Relaxed structures: MoMnFeAl

In MoMnFeAl, one Mn atom in 8 was replaced by Ti, V or Cu. All runs used one cell of 32 atoms, in which the atoms and the lattice relaxed.

MoMnFeAl (P4mm), relaxed in PBEsol:
{"group": "P4mm", "cell": {"a": 2.922, "c": 5.747}, "sites": [["Al", "1a", 0, 0, 0.495], ["Fe", "1b", 0.5, 0.5, 0.7426], ["Mn", "1b", 0.5, 0.5, 0.2359], ["Mo", "1a", 0, 0, 0.9989]]}

MoMnFeAl (P4mm), relaxed in r2SCAN+rVV10:
{"group": "P4mm", "cell": {"a": 2.927, "c": 5.763}, "sites": [["Al", "1a", 0, 0, 0.4948], ["Fe", "1b", 0.5, 0.5, 0.7438], ["Mn", "1b", 0.5, 0.5, 0.2349], ["Mo", "1a", 0, 0, 0.9989]]}

MoMnFeAl (P4mm), relaxed in HSE06:
{"group": "P4mm", "cell": {"a": 2.924, "c": 5.763}, "sites": [["Al", "1a", 0, 0, 0.4942], ["Fe", "1b", 0.5, 0.5, 0.7476], ["Mn", "1b", 0.5, 0.5, 0.2317], ["Mo", "1a", 0, 0, 0.9989]]}

Ti substituting for Mn in MoMnFeAl (P4mm), 1 in 8, relaxed in r2SCAN:
{"group": "I4mm", "cell": {"a": 8.36, "c": 11.57}, "sites": [["Al", "8d", 0, 0.2484, 0.7472], ["Al", "8d", 0, 0.2619, 0.2496], ["Fe", "2a", 0, 0, 0.3685], ["Fe", "2a", 0, 0, 0.8732], ["Fe", "4b", 0, 0.5, 0.3718], ["Fe", "8c", 0.2496, 0.2496, 0.8715], ["Mn", "2a", 0, 0, 0.6168], ["Mn", "4b", 0, 0.5, 0.1161], ["Mn", "8c", 0.2466, 0.2466, 0.616], ["Mo", "8d", 0, 0.2487, 0.5001], ["Mo", "8d", 0, 0.2527, 0.9982], ["Ti", "2a", 0, 0, 0.1245]]}

Ti substituting for Mn in MoMnFeAl (P4mm), 1 in 8, relaxed in PBEsol:
{"group": "I4mm", "cell": {"a": 8.323, "c": 11.514}, "sites": [["Al", "8d", 0, 0.2489, 0.7472], ["Al", "8d", 0, 0.2601, 0.2496], ["Fe", "2a", 0, 0, 0.3688], ["Fe", "2a", 0, 0, 0.8719], ["Fe", "4b", 0, 0.5, 0.3715], ["Fe", "8c", 0.2498, 0.2498, 0.8714], ["Mn", "2a", 0, 0, 0.6184], ["Mn", "4b", 0, 0.5, 0.1164], ["Mn", "8c", 0.247, 0.247, 0.6171], ["Mo", "8d", 0, 0.2485, 0.5003], ["Mo", "8d", 0, 0.2529, 0.9975], ["Ti", "2a", 0, 0, 0.1226]]}

Ti substituting for Mn in MoMnFeAl (P4mm), 1 in 8, relaxed in r2SCAN+rVV10:
{"group": "I4mm", "cell": {"a": 8.341, "c": 11.544}, "sites": [["Al", "8d", 0, 0.2484, 0.7471], ["Al", "8d", 0, 0.2617, 0.2496], ["Fe", "2a", 0, 0, 0.3683], ["Fe", "2a", 0, 0, 0.873], ["Fe", "4b", 0, 0.5, 0.3718], ["Fe", "8c", 0.2496, 0.2496, 0.8714], ["Mn", "2a", 0, 0, 0.617], ["Mn", "4b", 0, 0.5, 0.1163], ["Mn", "8c", 0.2467, 0.2467, 0.6162], ["Mo", "8d", 0, 0.2486, 0.5001], ["Mo", "8d", 0, 0.2527, 0.9981], ["Ti", "2a", 0, 0, 0.1245]]}

Ti substituting for Mn in MoMnFeAl (P4mm), 1 in 8, relaxed in HSE06:
{"group": "I4mm", "cell": {"a": 8.335, "c": 11.531}, "sites": [["Al", "8d", 0, 0.247, 0.7468], ["Al", "8d", 0, 0.2657, 0.2496], ["Fe", "2a", 0, 0, 0.3677], ["Fe", "2a", 0, 0, 0.8753], ["Fe", "4b", 0, 0.5, 0.3729], ["Fe", "8c", 0.2491, 0.2491, 0.8723], ["Mn", "2a", 0, 0, 0.614], ["Mn", "4b", 0, 0.5, 0.116], ["Mn", "8c", 0.246, 0.246, 0.6142], ["Mo", "8d", 0, 0.2488, 0.4994], ["Mo", "8d", 0, 0.2521, 0.9991], ["Ti", "2a", 0, 0, 0.1289]]}

V substituting for Mn in MoMnFeAl (P4mm), 1 in 8, relaxed in r2SCAN:
{"group": "I4mm", "cell": {"a": 8.328, "c": 11.573}, "sites": [["Al", "8d", 0, 0.2497, 0.7477], ["Al", "8d", 0, 0.2544, 0.2486], ["Fe", "2a", 0, 0, 0.372], ["Fe", "2a", 0, 0, 0.8693], ["Fe", "4b", 0, 0.5, 0.3717], ["Fe", "8c", 0.2495, 0.2495, 0.8721], ["Mn", "2a", 0, 0, 0.6165], ["Mn", "4b", 0, 0.5, 0.1167], ["Mn", "8c", 0.2471, 0.2471, 0.6169], ["Mo", "8d", 0, 0.2495, 0.9994], ["Mo", "8d", 0, 0.2501, 0.5004], ["V", "2a", 0, 0, 0.1152]]}

V substituting for Mn in MoMnFeAl (P4mm), 1 in 8, relaxed in PBEsol:
{"group": "I4mm", "cell": {"a": 8.299, "c": 11.502}, "sites": [["Al", "8d", 0, 0.2498, 0.7476], ["Al", "8d", 0, 0.254, 0.2485], ["Fe", "2a", 0, 0, 0.3714], ["Fe", "2a", 0, 0, 0.8689], ["Fe", "4b", 0, 0.5, 0.3713], ["Fe", "8c", 0.2497, 0.2497, 0.8716], ["Mn", "2a", 0, 0, 0.6176], ["Mn", "4b", 0, 0.5, 0.1171], ["Mn", "8c", 0.2472, 0.2472, 0.6174], ["Mo", "8d", 0, 0.2498, 0.9991], ["Mo", "8d", 0, 0.25, 0.5004], ["V", "2a", 0, 0, 0.1157]]}

V substituting for Mn in MoMnFeAl (P4mm), 1 in 8, relaxed in r2SCAN+rVV10:
{"group": "I4mm", "cell": {"a": 8.31, "c": 11.544}, "sites": [["Al", "8d", 0, 0.2497, 0.7476], ["Al", "8d", 0, 0.2544, 0.2486], ["Fe", "2a", 0, 0, 0.3719], ["Fe", "2a", 0, 0, 0.8692], ["Fe", "4b", 0, 0.5, 0.3716], ["Fe", "8c", 0.2495, 0.2495, 0.872], ["Mn", "2a", 0, 0, 0.6167], ["Mn", "4b", 0, 0.5, 0.1169], ["Mn", "8c", 0.2471, 0.2471, 0.617], ["Mo", "8d", 0, 0.2496, 0.9994], ["Mo", "8d", 0, 0.2501, 0.5003], ["V", "2a", 0, 0, 0.1153]]}

V substituting for Mn in MoMnFeAl (P4mm), 1 in 8, relaxed in HSE06:
{"group": "I4mm", "cell": {"a": 8.293, "c": 11.556}, "sites": [["Al", "8d", 0, 0.2497, 0.7475], ["Al", "8d", 0, 0.2545, 0.2487], ["Fe", "2a", 0, 0, 0.3736], ["Fe", "2a", 0, 0, 0.8691], ["Fe", "4b", 0, 0.5, 0.3729], ["Fe", "8c", 0.2495, 0.2495, 0.8734], ["Mn", "2a", 0, 0, 0.6143], ["Mn", "4b", 0, 0.5, 0.1159], ["Mn", "8c", 0.2468, 0.2468, 0.6156], ["Mo", "8d", 0, 0.2484, 0], ["Mo", "8d", 0, 0.2506, 0.5005], ["V", "2a", 0, 0, 0.1124]]}

Cu substituting for Mn in MoMnFeAl (P4mm), 1 in 8, relaxed in r2SCAN:
{"group": "I4mm", "cell": {"a": 8.277, "c": 11.64}, "sites": [["Al", "8d", 0, 0.2503, 0.7458], ["Al", "8d", 0, 0.2557, 0.2485], ["Cu", "2a", 0, 0, 0.1444], ["Fe", "2a", 0, 0, 0.3762], ["Fe", "2a", 0, 0, 0.8724], ["Fe", "4b", 0, 0.5, 0.373], ["Fe", "8c", 0.2492, 0.2492, 0.3702], ["Mn", "2a", 0, 0, 0.6182], ["Mn", "4b", 0, 0.5, 0.1167], ["Mn", "8c", 0.2488, 0.2488, 0.1151], ["Mo", "8d", 0, 0.2473, 0.9964], ["Mo", "8d", 0, 0.2501, 0.4989]]}

Cu substituting for Mn in MoMnFeAl (P4mm), 1 in 8, relaxed in PBEsol:
{"group": "I4mm", "cell": {"a": 8.248, "c": 11.576}, "sites": [["Al", "8d", 0, 0.2503, 0.746], ["Al", "8d", 0, 0.2553, 0.2486], ["Cu", "2a", 0, 0, 0.1432], ["Fe", "2a", 0, 0, 0.3756], ["Fe", "2a", 0, 0, 0.8718], ["Fe", "4b", 0, 0.5, 0.3724], ["Fe", "8c", 0.2492, 0.2492, 0.3695], ["Mn", "2a", 0, 0, 0.619], ["Mn", "4b", 0, 0.5, 0.1171], ["Mn", "8c", 0.2487, 0.2487, 0.1157], ["Mo", "8d", 0, 0.2479, 0.9963], ["Mo", "8d", 0, 0.25, 0.4992]]}

Cu substituting for Mn in MoMnFeAl (P4mm), 1 in 8, relaxed in r2SCAN+rVV10:
{"group": "I4mm", "cell": {"a": 8.257, "c": 11.616}, "sites": [["Al", "8d", 0, 0.2504, 0.7458], ["Al", "8d", 0, 0.2556, 0.2485], ["Cu", "2a", 0, 0, 0.1443], ["Fe", "2a", 0, 0, 0.3759], ["Fe", "2a", 0, 0, 0.872], ["Fe", "4b", 0, 0.5, 0.3728], ["Fe", "8c", 0.2492, 0.2492, 0.3701], ["Mn", "2a", 0, 0, 0.6183], ["Mn", "4b", 0, 0.5, 0.1168], ["Mn", "8c", 0.2488, 0.2488, 0.1153], ["Mo", "8d", 0, 0.2472, 0.9964], ["Mo", "8d", 0, 0.2502, 0.4989]]}

Cu substituting for Mn in MoMnFeAl (P4mm), 1 in 8, relaxed in HSE06:
{"group": "I4mm", "cell": {"a": 8.248, "c": 11.62}, "sites": [["Al", "8d", 0, 0.2503, 0.7452], ["Al", "8d", 0, 0.2569, 0.2483], ["Cu", "2a", 0, 0, 0.1457], ["Fe", "2a", 0, 0, 0.3779], ["Fe", "2a", 0, 0, 0.8741], ["Fe", "4b", 0, 0.5, 0.3747], ["Fe", "8c", 0.2493, 0.2493, 0.3716], ["Mn", "2a", 0, 0, 0.6168], ["Mn", "4b", 0, 0.5, 0.1161], ["Mn", "8c", 0.2492, 0.2492, 0.1135], ["Mo", "8d", 0, 0.2466, 0.9963], ["Mo", "8d", 0, 0.2501, 0.4984]]}
